CaLa4CdSe8 (I-4)

The starting structure is that of CaLa2S4 (I-42d), with half of the Ca replaced by Cd and S replaced by Se in one ordered arrangement.

How was it computed?
The geometry is from PBE (VASP, 450 eV cutoff) under symmetry constraints. Single-point runs followed with the hybrid HSE06 (VASP). Values from the machine-learned potential PET-OMat-S follow a separate relaxation.

Computing times, on virtual CPUs of a shared server
Method | k-points | One run
PBE (VASP) | 4×4×4 | 4.7 min on 4 CPUs
HSE06 (VASP) | 2×2×2 | 3.4 min on 12 CPUs
PET-OMat-S | n/a | under 1 s on 1 CPU
One run is the wall time to compute the 14-atom cell from scratch, at fixed geometry with those k-points, plus any analysis of its bands, orbitals and charges, which differs between methods.

A machine-learned potential finds that this structure, once disturbed, distorts and gains at least 15 meV per atom.

What does the calculation predict?
Property | PBE | HSE06 | PET-OMat-S
Band gap (eV) | 1.29 | 2.16 | n/a
Formation energy (eV/atom) | −1.785 | n/a | −1.780
Volume per atom (Å³) | 26.62 | n/a | 26.65
Harmonic-mean electron mass (m_e) | 0.310 | n/a | n/a

In PBE the gap is direct; the valence edge is mainly Se p. PBEsol in the program GPAW has no result, as it didn't converge within the allowed steps.

What is known of its stability?
At 0 K, PET-OMat-S finds a vibration that is very soft or unstable.

Where are the atoms?
data_CaLa4CdSe8
_symmetry_space_group_name_H-M 'I-4'
_symmetry_Int_Tables_number 82
_cell_length_a 8.974
_cell_length_b 8.974
_cell_length_c 9.256
_cell_angle_alpha 90
_cell_angle_beta 90
_cell_angle_gamma 90
loop_
_atom_site_label
_atom_site_fract_x
_atom_site_fract_y
_atom_site_fract_z
Ca1 0 0.5 0.25
Se1 0.3151 0.4219 0.1861
Se2 0.3112 0.0634 0.0491
Cd1 0 0 0
La1 0.2457 0.1319 0.3689

Ca has 8 Se at 2.97 to 3.30 Å; La has 8 Se at 2.99 to 3.43 Å; Cd has 8 Se at 2.89 to 3.42 Å.